Relaxed structures: AlN

One point defect at a time was put into AlN: N vacancy (site 1 of 5); Al vacancy (site 1 of 5). The perfect cell has 70 atoms. Its lattice was held, and the atoms relaxed.

A neutral N vacancy (site 1 of 5) in AlN (R3m), 70-atom cell, spin-polarized, relaxed in HSE06:
{"group": "R3", "cell": {"a": 8.188, "c": 37.607}, "sites": [["Al", "3a", 0, 0, 0.1615], ["Al", "3a", 0, 0, 0.4295], ["Al", "3a", 0, 0, 0.5643], ["Al", "3a", 0, 0, 0.695], ["Al", "3a", 0, 0, 0.9613], ["Al", "9b", 0.0465, 0.2369, 0.095], ["Al", "9b", 0.0475, 0.2373, 0.3619], ["Al", "9b", 0.0479, 0.2394, 0.6289], ["Al", "9b", 0.0489, 0.2394, 0.2286], ["Al", "9b", 0.0493, 0.239, 0.828], ["Al", "9b", 0.1423, 0.715, 0.5619], ["Al", "9b", 0.1424, 0.7135, 0.695], ["Al", "9b", 0.143, 0.7135, 0.4283], ["Al", "9b", 0.1433, 0.7145, 0.9615], ["Al", "9b", 0.1483, 0.7126, 0.1607], ["N", "3a", 0, 0, 0.1116], ["N", "3a", 0, 0, 0.3786], ["N", "3a", 0, 0, 0.6446], ["N", "3a", 0, 0, 0.911], ["N", "9b", 0.0467, 0.2376, 0.0447], ["N", "9b", 0.0472, 0.2377, 0.778], ["N", "9b", 0.0477, 0.2373, 0.3115], ["N", "9b", 0.0481, 0.2405, 0.579], ["N", "9b", 0.0502, 0.2415, 0.178], ["N", "9b", 0.1403, 0.7152, 0.1107], ["N", "9b", 0.1425, 0.7132, 0.6447], ["N", "9b", 0.1429, 0.718, 0.5112], ["N", "9b", 0.1432, 0.7143, 0.378], ["N", "9b", 0.1435, 0.7148, 0.9112]]}

A neutral N vacancy (site 1 of 5) in AlN (R3m), 70-atom cell, spin-polarized, relaxed in PBEsol:
{"group": "R3", "cell": {"a": 8.206, "c": 37.736}, "sites": [["Al", "3a", 0, 0, 0.1235], ["Al", "3a", 0, 0, 0.3899], ["Al", "3a", 0, 0, 0.5901], ["Al", "3a", 0, 0, 0.8579], ["Al", "3a", 0, 0, 0.9925], ["Al", "9b", 0.0465, 0.2369, 0.5236], ["Al", "9b", 0.0475, 0.2374, 0.7904], ["Al", "9b", 0.0479, 0.2393, 0.0574], ["Al", "9b", 0.0489, 0.2393, 0.6572], ["Al", "9b", 0.0493, 0.239, 0.2566], ["Al", "9b", 0.1423, 0.7148, 0.9905], ["Al", "9b", 0.1423, 0.7135, 0.1236], ["Al", "9b", 0.1429, 0.7135, 0.8569], ["Al", "9b", 0.1434, 0.7147, 0.3901], ["Al", "9b", 0.1481, 0.7127, 0.5894], ["N", "3a", 0, 0, 0.0732], ["N", "3a", 0, 0, 0.3396], ["N", "3a", 0, 0, 0.5402], ["N", "3a", 0, 0, 0.8072], ["N", "9b", 0.0467, 0.2377, 0.4733], ["N", "9b", 0.0472, 0.2378, 0.2066], ["N", "9b", 0.0479, 0.2374, 0.74], ["N", "9b", 0.048, 0.2402, 0.0074], ["N", "9b", 0.05, 0.2413, 0.6066], ["N", "9b", 0.1407, 0.7151, 0.5394], ["N", "9b", 0.1425, 0.7132, 0.0732], ["N", "9b", 0.143, 0.7178, 0.9399], ["N", "9b", 0.1432, 0.7145, 0.8066], ["N", "9b", 0.1435, 0.7149, 0.3398]]}

A neutral N vacancy (site 1 of 5) in AlN (R3m), 70-atom cell, spin-polarized, relaxed in r2SCAN:
{"group": "R3", "cell": {"a": 8.191, "c": 37.676}, "sites": [["Al", "3a", 0, 0, 0.247], ["Al", "3a", 0, 0, 0.4472], ["Al", "3a", 0, 0, 0.7153], ["Al", "3a", 0, 0, 0.8499], ["Al", "3a", 0, 0, 0.9807], ["Al", "9b", 0.0465, 0.2369, 0.3807], ["Al", "9b", 0.0475, 0.2372, 0.6476], ["Al", "9b", 0.0478, 0.2394, 0.9146], ["Al", "9b", 0.0488, 0.2393, 0.5143], ["Al", "9b", 0.0493, 0.239, 0.1137], ["Al", "9b", 0.1424, 0.715, 0.8476], ["Al", "9b", 0.1424, 0.7135, 0.9807], ["Al", "9b", 0.1429, 0.7134, 0.714], ["Al", "9b", 0.1433, 0.7145, 0.2472], ["Al", "9b", 0.1484, 0.7126, 0.4464], ["N", "3a", 0, 0, 0.1967], ["N", "3a", 0, 0, 0.3973], ["N", "3a", 0, 0, 0.6644], ["N", "3a", 0, 0, 0.9304], ["N", "9b", 0.0467, 0.2376, 0.3304], ["N", "9b", 0.0471, 0.2377, 0.0637], ["N", "9b", 0.0477, 0.2373, 0.5972], ["N", "9b", 0.0481, 0.2406, 0.8647], ["N", "9b", 0.05, 0.2414, 0.4637], ["N", "9b", 0.1401, 0.7152, 0.3964], ["N", "9b", 0.1426, 0.7132, 0.9304], ["N", "9b", 0.143, 0.7179, 0.797], ["N", "9b", 0.1432, 0.7143, 0.6637], ["N", "9b", 0.1434, 0.7147, 0.197]]}

A neutral Al vacancy (site 1 of 5) in AlN (R3m), 70-atom cell, spin-polarized, relaxed in HSE06:
{"group": "R3", "cell": {"a": 8.188, "c": 37.607}, "sites": [["Al", "3a", 0, 0, 0.1617], ["Al", "3a", 0, 0, 0.5622], ["Al", "3a", 0, 0, 0.6946], ["Al", "3a", 0, 0, 0.9616], ["Al", "9b", 0.0425, 0.2361, 0.0948], ["Al", "9b", 0.0471, 0.2378, 0.2287], ["Al", "9b", 0.0482, 0.2418, 0.3617], ["Al", "9b", 0.0483, 0.2381, 0.8284], ["Al", "9b", 0.0485, 0.2384, 0.6281], ["Al", "9b", 0.1416, 0.7127, 0.6949], ["Al", "9b", 0.143, 0.7141, 0.562], ["Al", "9b", 0.1431, 0.7141, 0.9616], ["Al", "9b", 0.1441, 0.7143, 0.1623], ["Al", "9b", 0.1461, 0.7161, 0.4281], ["N", "3a", 0, 0, 0.1114], ["N", "3a", 0, 0, 0.3728], ["N", "3a", 0, 0, 0.5117], ["N", "3a", 0, 0, 0.6444], ["N", "3a", 0, 0, 0.9116], ["N", "9b", 0.0456, 0.2367, 0.0447], ["N", "9b", 0.0468, 0.2378, 0.1784], ["N", "9b", 0.0477, 0.2391, 0.3111], ["N", "9b", 0.0479, 0.2382, 0.5781], ["N", "9b", 0.0479, 0.237, 0.7781], ["N", "9b", 0.1243, 0.72, 0.1129], ["N", "9b", 0.1424, 0.7137, 0.6446], ["N", "9b", 0.1426, 0.714, 0.9115], ["N", "9b", 0.1436, 0.7149, 0.5117], ["N", "9b", 0.1436, 0.7141, 0.3779]]}

A neutral Al vacancy (site 1 of 5) in AlN (R3m), 70-atom cell, spin-polarized, relaxed in PBEsol:
{"group": "R3", "cell": {"a": 8.206, "c": 37.736}, "sites": [["Al", "3a", 0, 0, 0.1233], ["Al", "3a", 0, 0, 0.3902], ["Al", "3a", 0, 0, 0.5903], ["Al", "3a", 0, 0, 0.9907], ["Al", "9b", 0.0436, 0.2371, 0.5234], ["Al", "9b", 0.0472, 0.2378, 0.6573], ["Al", "9b", 0.0481, 0.2415, 0.7902], ["Al", "9b", 0.0484, 0.2382, 0.257], ["Al", "9b", 0.0487, 0.2384, 0.0567], ["Al", "9b", 0.1415, 0.7127, 0.1235], ["Al", "9b", 0.143, 0.7141, 0.9906], ["Al", "9b", 0.1431, 0.7141, 0.3901], ["Al", "9b", 0.1439, 0.7143, 0.5907], ["Al", "9b", 0.1454, 0.716, 0.8567], ["N", "3a", 0, 0, 0.073], ["N", "3a", 0, 0, 0.3402], ["N", "3a", 0, 0, 0.54], ["N", "3a", 0, 0, 0.801], ["N", "3a", 0, 0, 0.9403], ["N", "9b", 0.0456, 0.2367, 0.4732], ["N", "9b", 0.0467, 0.2377, 0.607], ["N", "9b", 0.0477, 0.2392, 0.7396], ["N", "9b", 0.0479, 0.2382, 0.0067], ["N", "9b", 0.0479, 0.2371, 0.2067], ["N", "9b", 0.124, 0.7198, 0.5416], ["N", "9b", 0.1423, 0.7136, 0.0732], ["N", "9b", 0.1426, 0.714, 0.3401], ["N", "9b", 0.1436, 0.7141, 0.8065], ["N", "9b", 0.1437, 0.715, 0.9403]]}

A neutral Al vacancy (site 1 of 5) in AlN (R3m), 70-atom cell, spin-polarized, relaxed in r2SCAN:
{"group": "R3", "cell": {"a": 8.191, "c": 37.676}, "sites": [["Al", "3a", 0, 0, 0.2473], ["Al", "3a", 0, 0, 0.4474], ["Al", "3a", 0, 0, 0.8478], ["Al", "3a", 0, 0, 0.9804], ["Al", "9b", 0.043, 0.2365, 0.3805], ["Al", "9b", 0.0472, 0.2378, 0.5144], ["Al", "9b", 0.0482, 0.2417, 0.6474], ["Al", "9b", 0.0482, 0.2381, 0.1141], ["Al", "9b", 0.0485, 0.2384, 0.9138], ["Al", "9b", 0.1415, 0.7127, 0.9807], ["Al", "9b", 0.143, 0.7141, 0.8477], ["Al", "9b", 0.1431, 0.7141, 0.2473], ["Al", "9b", 0.144, 0.7143, 0.448], ["Al", "9b", 0.1459, 0.7161, 0.7138], ["N", "3a", 0, 0, 0.1973], ["N", "3a", 0, 0, 0.3972], ["N", "3a", 0, 0, 0.6583], ["N", "3a", 0, 0, 0.7974], ["N", "3a", 0, 0, 0.9302], ["N", "9b", 0.0456, 0.2368, 0.3304], ["N", "9b", 0.0468, 0.2377, 0.4641], ["N", "9b", 0.0477, 0.2392, 0.5968], ["N", "9b", 0.0479, 0.2382, 0.8638], ["N", "9b", 0.0479, 0.2371, 0.0639], ["N", "9b", 0.1239, 0.72, 0.3987], ["N", "9b", 0.1424, 0.7137, 0.9304], ["N", "9b", 0.1426, 0.714, 0.1972], ["N", "9b", 0.1436, 0.7149, 0.7974], ["N", "9b", 0.1436, 0.7141, 0.6637]]}
